Relaxed structures: TaNbW2Mo2

A uniaxial stress strained TaNbW2Mo2 along [010]. Positive strain is tensile. Indices refer to the conventional cell of the ordered crystal (Amm2). The atoms and the rest of the lattice relaxed, so that the only stress is the imposed one.

TaNbW2Mo2 (Amm2), -2% uniaxial strain along [010], relaxed in PBEsol (VASP):
{"group": "Amm2", "cell": {"a": 3.192, "b": 4.428, "c": 13.579}, "sites": [["Mo", "2a", 0, 0, 0.9981], ["Mo", "2b", 0.5, 0, 0.4974], ["Nb", "2b", 0.5, 0, 0.1663], ["Ta", "2a", 0, 0, 0.6663], ["W", "2a", 0, 0, 0.3356], ["W", "2b", 0.5, 0, 0.8363]]}

TaNbW2Mo2 (Amm2), -1% uniaxial strain along [010], relaxed in PBEsol (VASP):
{"group": "Amm2", "cell": {"a": 3.185, "b": 4.474, "c": 13.521}, "sites": [["Mo", "2a", 0, 0, 0.9981], ["Mo", "2b", 0.5, 0, 0.4973], ["Nb", "2b", 0.5, 0, 0.1663], ["Ta", "2a", 0, 0, 0.6663], ["W", "2a", 0, 0, 0.3357], ["W", "2b", 0.5, 0, 0.8364]]}

TaNbW2Mo2 (Amm2), +1% uniaxial strain along [010], relaxed in PBEsol (VASP):
{"group": "Amm2", "cell": {"a": 3.171, "b": 4.564, "c": 13.406}, "sites": [["Mo", "2a", 0, 0, 0.998], ["Mo", "2b", 0.5, 0, 0.4972], ["Nb", "2b", 0.5, 0, 0.1662], ["Ta", "2a", 0, 0, 0.6663], ["W", "2a", 0, 0, 0.3357], ["W", "2b", 0.5, 0, 0.8366]]}

TaNbW2Mo2 (Amm2), +2% uniaxial strain along [010], relaxed in PBEsol (VASP):
{"group": "Amm2", "cell": {"a": 3.165, "b": 4.609, "c": 13.348}, "sites": [["Mo", "2a", 0, 0, 0.9981], ["Mo", "2b", 0.5, 0, 0.4972], ["Nb", "2b", 0.5, 0, 0.1662], ["Ta", "2a", 0, 0, 0.6662], ["W", "2a", 0, 0, 0.3357], ["W", "2b", 0.5, 0, 0.8366]]}

TaNbW2Mo2 (Amm2), +2% uniaxial strain along [010], other dimensions held, relaxed in PBEsol (VASP):
{"group": "Amm2", "cell": {"a": 3.178, "b": 4.609, "c": 13.463}, "sites": [["Mo", "2a", 0, 0, 0.9979], ["Mo", "2b", 0.5, 0, 0.4971], ["Nb", "2b", 0.5, 0, 0.1662], ["Ta", "2a", 0, 0, 0.6663], ["W", "2a", 0, 0, 0.3358], ["W", "2b", 0.5, 0, 0.8367]]}
